Relaxed structures: TbAg2Ga

In TbAg2Ga, every Ag atom was replaced by Zn, Cd or In. Each began in the structure of TbAg2Ga, and the atoms and the lattice relaxed within its symmetry.

TbIn2Ga (Fm-3m), held on the lattice of TbAg2Ga, spin-polarized, relaxed in PBEsol (VASP):
{"group": "Fm-3m", "cell": {"a": 6.74}, "sites": [["Ga", "4b", 0, 0, 0.5], ["In", "8c", 0.25, 0.25, 0.25], ["Tb", "4a", 0, 0, 0]]}
